Relaxed structures: NbGaF6

In NbGaF6, one Nb atom in 6 was replaced by Mo, Ta or W. All runs used one cell of 48 atoms, in which the atoms and the lattice relaxed.

NbGaF6 (P312), relaxed in HSE12s:
{"group": "P312", "cell": {"a": 5.767, "c": 5.54}, "sites": [["F", "6l", 0.395, 0.0735, 0.6989], ["Ga", "1a", 0, 0, 0], ["Nb", "1f", "2/3", "1/3", 0.5]]}

NbGaF6 (P312), relaxed in HSE06:
{"group": "P312", "cell": {"a": 5.784, "c": 5.552}, "sites": [["F", "6l", 0.3944, 0.0728, 0.6991], ["Ga", "1a", 0, 0, 0], ["Nb", "1f", "2/3", "1/3", 0.5]]}

Mo substituting for Nb in NbGaF6 (P312), 1 in 6, spin-polarized, relaxed in PBEsol:
{"group": "R32", "cell": {"a": 9.711, "c": 32.635}, "sites": [["F", "18f", 0.086, 0.9018, 0.7015], ["F", "18f", 0.0868, 0.9025, 0.8674], ["F", "18f", 0.0879, 0.9036, 0.034], ["F", "18f", 0.089, 0.9047, 0.2006], ["F", "18f", 0.0903, 0.1815, 0.5341], ["F", "18f", 0.0907, 0.9064, 0.3664], ["Ga", "18f", 0.0003, 0.6705, 0.4169], ["Mo", "3b", 0, 0, 0.5], ["Nb", "3a", 0, 0, 0], ["Nb", "6c", 0, 0, 0.1666], ["Nb", "6c", 0, 0, 0.3325]]}

Ta substituting for Nb in NbGaF6 (P312), 1 in 6, relaxed in PBEsol:
{"group": "R32", "cell": {"a": 9.738, "c": 32.704}, "sites": [["F", "18f", 0.0876, 0.9038, 0.3673], ["F", "18f", 0.0879, 0.9042, 0.2007], ["F", "18f", 0.088, 0.9042, 0.8672], ["F", "18f", 0.088, 0.9038, 0.534], ["F", "18f", 0.088, 0.9043, 0.0339], ["F", "18f", 0.0883, 0.9046, 0.7005], ["Ga", "18f", 0.0001, 0.666, 0.4166], ["Nb", "3a", 0, 0, 0], ["Nb", "6c", 0, 0, 0.1667], ["Nb", "6c", 0, 0, 0.3334], ["Ta", "3b", 0, 0, 0.5]]}

Ta substituting for Nb in NbGaF6 (P312), 1 in 6, relaxed in HSE12s:
{"group": "R32", "cell": {"a": 10.003, "c": 33.238}, "sites": [["F", "18f", 0.0817, 0.9047, 0.8664], ["F", "18f", 0.0823, 0.9054, 0.6996], ["F", "18f", 0.0824, 0.9054, 0.5331], ["F", "18f", 0.0824, 0.9055, 0.3666], ["F", "18f", 0.083, 0.9052, 0.0333], ["F", "18f", 0.0832, 0.9062, 0.1998], ["Ga", "18f", 0, 0.6661, 0.0834], ["Nb", "3b", 0, 0, 0.5], ["Nb", "6c", 0, 0, 0.1667], ["Nb", "6c", 0, 0, 0.3334], ["Ta", "3a", 0, 0, 0]]}

Ta substituting for Nb in NbGaF6 (P312), 1 in 6, relaxed in HSE06:
{"group": "R32", "cell": {"a": 10.02, "c": 33.327}, "sites": [["F", "18f", 0.0823, 0.9047, 0.3665], ["F", "18f", 0.0828, 0.9052, 0.1998], ["F", "18f", 0.0829, 0.9053, 0.0332], ["F", "18f", 0.0829, 0.9053, 0.8666], ["F", "18f", 0.0835, 0.9059, 0.6998], ["F", "18f", 0.0835, 0.9052, 0.5333], ["Ga", "18f", 0, 0.6662, 0.5834], ["Nb", "3a", 0, 0, 0], ["Nb", "6c", 0, 0, 0.1666], ["Nb", "6c", 0, 0, 0.3334], ["Ta", "3b", 0, 0, 0.5]]}

W substituting for Nb in NbGaF6 (P312), 1 in 6, spin-polarized, relaxed in PBEsol:
{"group": "R32", "cell": {"a": 9.716, "c": 32.718}, "sites": [["F", "18f", 0.0873, 0.9031, 0.7011], ["F", "18f", 0.0875, 0.9032, 0.8674], ["F", "18f", 0.0878, 0.9036, 0.0339], ["F", "18f", 0.0884, 0.9042, 0.2004], ["F", "18f", 0.0895, 0.9052, 0.3667], ["F", "18f", 0.091, 0.9089, 0.5343], ["Ga", "18f", 0.0008, 0.6684, 0.4167], ["Nb", "3a", 0, 0, 0], ["Nb", "6c", 0, 0, 0.1665], ["Nb", "6c", 0, 0, 0.3329], ["W", "3b", 0, 0, 0.5]]}
